Relaxed structures: WSiC2

One point defect at a time was put into WSiC2: W vacancy (site 2 of 3); Si-on-W antisite (site 2 of 3). The perfect cell has 48 atoms. Its lattice was held, and the atoms relaxed.

WSiC2 (P3m1), relaxed in r2SCAN+D3(BJ):
{"group": "P3m1", "cell": {"a": 3.085, "c": 16.637}, "sites": [["C", "1a", 0, 0, 0.3047], ["C", "1a", 0, 0, 0.9357], ["C", "1b", "1/3", "2/3", 0.4544], ["C", "1b", "1/3", "2/3", 0.7872], ["C", "1c", "2/3", "1/3", 0.1176], ["C", "1c", "2/3", "1/3", 0.6363], ["Si", "1a", 0, 0, 0.8239], ["Si", "1b", "1/3", "2/3", 0.3361], ["Si", "1b", "1/3", "2/3", 0.6733], ["W", "1a", 0, 0, 0.1754], ["W", "1c", "2/3", "1/3", 0.5102], ["W", "1c", "2/3", "1/3", 0.999]]}

A neutral W vacancy (site 2 of 3) in WSiC2 (P3m1), 48-atom cell, relaxed in r2SCAN:
{"group": "P3m1", "cell": {"a": 6.191, "c": 16.682}, "sites": [["C", "1a", 0, 0, 0.3014], ["C", "1a", 0, 0, 0.9391], ["C", "1b", "1/3", "2/3", 0.108], ["C", "1b", "1/3", "2/3", 0.6437], ["C", "1c", "2/3", "1/3", 0.4554], ["C", "1c", "2/3", "1/3", 0.785], ["C", "3d", 0.0003, 0.5002, 0.3049], ["C", "3d", 0.1557, 0.3115, 0.4538], ["C", "3d", 0.1653, 0.3306, 0.7876], ["C", "3d", 0.3313, 0.1657, 0.6338], ["C", "3d", 0.3439, 0.172, 0.123], ["C", "3d", 0.5043, 0.0085, 0.9355], ["Si", "1a", 0, 0, 0.8253], ["Si", "1c", "2/3", "1/3", 0.337], ["Si", "1c", "2/3", "1/3", 0.6699], ["Si", "3d", 0.0002, 0.5001, 0.8224], ["Si", "3d", 0.1662, 0.3324, 0.3389], ["Si", "3d", 0.1687, 0.3374, 0.6713], ["W", "1a", 0, 0, 0.1736], ["W", "1b", "1/3", "2/3", 0.9908], ["W", "3d", 0.018, 0.509, 0.1768], ["W", "3d", 0.327, 0.1635, 0.508], ["W", "3d", 0.3354, 0.1677, 0.0026]]}

A neutral W vacancy (site 2 of 3) in WSiC2 (P3m1), 48-atom cell, relaxed in r2SCAN+D3(BJ):
{"group": "P3m1", "cell": {"a": 6.17, "c": 16.637}, "sites": [["C", "1a", 0, 0, 0.1082], ["C", "1a", 0, 0, 0.6425], ["C", "1b", "1/3", "2/3", 0.4553], ["C", "1b", "1/3", "2/3", 0.7848], ["C", "1c", "2/3", "1/3", 0.3019], ["C", "1c", "2/3", "1/3", 0.9386], ["C", "3d", 0.0104, 0.5052, 0.1229], ["C", "3d", 0.1665, 0.333, 0.3051], ["C", "3d", 0.1711, 0.3422, 0.9352], ["C", "3d", 0.3358, 0.1679, 0.7872], ["C", "3d", 0.3526, 0.1763, 0.4542], ["C", "3d", 0.501, 0.0019, 0.6338], ["Si", "1b", "1/3", "2/3", 0.3371], ["Si", "1b", "1/3", "2/3", 0.6699], ["Si", "1c", "2/3", "1/3", 0.8249], ["Si", "3d", 0.1666, 0.3331, 0.8222], ["Si", "3d", 0.3289, 0.1644, 0.6711], ["Si", "3d", 0.3341, 0.1671, 0.3393], ["W", "1a", 0, 0, 0.9908], ["W", "1c", "2/3", "1/3", 0.174], ["W", "3d", 0.0016, 0.5008, 0.0025], ["W", "3d", 0.1578, 0.3155, 0.1771], ["W", "3d", 0.5031, 0.0062, 0.5081]]}

A neutral Si-on-W antisite (site 2 of 3) in WSiC2 (P3m1), 48-atom cell, relaxed in r2SCAN:
{"group": "P3m1", "cell": {"a": 6.191, "c": 16.682}, "sites": [["C", "1a", 0, 0, 0.3107], ["C", "1a", 0, 0, 0.9337], ["C", "1b", "1/3", "2/3", 0.1273], ["C", "1b", "1/3", "2/3", 0.6268], ["C", "1c", "2/3", "1/3", 0.4582], ["C", "1c", "2/3", "1/3", 0.7862], ["C", "3d", 0.0011, 0.5005, 0.3059], ["C", "3d", 0.0124, 0.5062, 0.9351], ["C", "3d", 0.1676, 0.3351, 0.7837], ["C", "3d", 0.1791, 0.3582, 0.4596], ["C", "3d", 0.3219, 0.161, 0.1157], ["C", "3d", 0.335, 0.1675, 0.6336], ["Si", "1a", 0, 0, 0.8216], ["Si", "1b", "1/3", "2/3", 0.5098], ["Si", "1c", "2/3", "1/3", 0.3386], ["Si", "1c", "2/3", "1/3", 0.6724], ["Si", "3d", 0.0015, 0.5008, 0.8229], ["Si", "3d", 0.1674, 0.3348, 0.6698], ["Si", "3d", 0.1682, 0.3365, 0.3399], ["W", "1a", 0, 0, 0.18], ["W", "1b", "1/3", "2/3", 0.0031], ["W", "3d", 0.3139, 0.1569, 0.5093], ["W", "3d", 0.3389, 0.1695, 0.9974], ["W", "3d", 0.5069, 0.0138, 0.1762]]}

A neutral Si-on-W antisite (site 2 of 3) in WSiC2 (P3m1), 48-atom cell, relaxed in PBE:
{"group": "P3m1", "cell": {"a": 6.213, "c": 16.778}, "sites": [["C", "1a", 0, 0, 0.1269], ["C", "1a", 0, 0, 0.6269], ["C", "1b", "1/3", "2/3", 0.4575], ["C", "1b", "1/3", "2/3", 0.7864], ["C", "1c", "2/3", "1/3", 0.3098], ["C", "1c", "2/3", "1/3", 0.933], ["C", "3d", 0.0018, 0.5009, 0.6336], ["C", "3d", 0.1625, 0.3249, 0.9356], ["C", "3d", 0.166, 0.3319, 0.3055], ["C", "3d", 0.31, 0.155, 0.4594], ["C", "3d", 0.3312, 0.1656, 0.7838], ["C", "3d", 0.5048, 0.0096, 0.1157], ["Si", "1a", 0, 0, 0.5103], ["Si", "1b", "1/3", "2/3", 0.3379], ["Si", "1b", "1/3", "2/3", 0.6727], ["Si", "1c", "2/3", "1/3", 0.8209], ["Si", "3d", 0.1662, 0.3323, 0.8233], ["Si", "3d", 0.3306, 0.1653, 0.3398], ["Si", "3d", 0.3316, 0.1658, 0.6697], ["W", "1a", 0, 0, 0.0043], ["W", "1c", "2/3", "1/3", 0.1796], ["W", "3d", 0.0006, 0.5003, 0.9972], ["W", "3d", 0.1733, 0.3465, 0.1766], ["W", "3d", 0.5082, 0.0165, 0.5094]]}

A neutral Si-on-W antisite (site 2 of 3) in WSiC2 (P3m1), 48-atom cell, relaxed in r2SCAN+D3(BJ):
{"group": "P3m1", "cell": {"a": 6.17, "c": 16.637}, "sites": [["C", "1a", 0, 0, 0.1274], ["C", "1a", 0, 0, 0.6268], ["C", "1b", "1/3", "2/3", 0.4578], ["C", "1b", "1/3", "2/3", 0.7862], ["C", "1c", "2/3", "1/3", 0.3109], ["C", "1c", "2/3", "1/3", 0.9335], ["C", "3d", 0.0018, 0.5009, 0.6337], ["C", "3d", 0.1601, 0.3202, 0.9348], ["C", "3d", 0.1661, 0.3321, 0.306], ["C", "3d", 0.3084, 0.1542, 0.4594], ["C", "3d", 0.3316, 0.1658, 0.7836], ["C", "3d", 0.5058, 0.0117, 0.1157], ["Si", "1a", 0, 0, 0.51], ["Si", "1b", "1/3", "2/3", 0.3386], ["Si", "1b", "1/3", "2/3", 0.6725], ["Si", "1c", "2/3", "1/3", 0.8216], ["Si", "3d", 0.1659, 0.3318, 0.8227], ["Si", "3d", 0.3302, 0.1651, 0.34], ["Si", "3d", 0.3318, 0.1659, 0.6698], ["W", "1a", 0, 0, 0.003], ["W", "1c", "2/3", "1/3", 0.1804], ["W", "3d", 0.0063, 0.5031, 0.9973], ["W", "3d", 0.1736, 0.3472, 0.1765], ["W", "3d", 0.5094, 0.0188, 0.5093]]}
